Relaxed structures: TiNbSi4

In TiNbSi4, every Nb atom was replaced by Zr, Mo, Hf or Ta. Each began in the structure of TiNbSi4, and the atoms and the lattice relaxed within its symmetry.

TiMoSi4 (F222), relaxed in PBEsol (VASP):
{"group": "F222", "cell": {"a": 4.651, "b": 8.176, "c": 8.525}, "sites": [["Mo", "4d", 0.25, 0.25, 0.75], ["Si", "8f", 0, 0.154, 0], ["Si", "8i", 0.25, 0.0892, 0.25], ["Ti", "4b", 0, 0, 0.5]]}

TiHfSi4 (F222), held on the lattice of TiNbSi4, relaxed in PBEsol (VASP):
{"group": "F222", "cell": {"a": 4.782, "b": 8.254, "c": 8.571}, "sites": [["Hf", "4d", 0.25, 0.25, 0.75], ["Si", "8f", 0, 0.1582, 0], ["Si", "8i", 0.25, 0.0883, 0.25], ["Ti", "4b", 0, 0, 0.5]]}
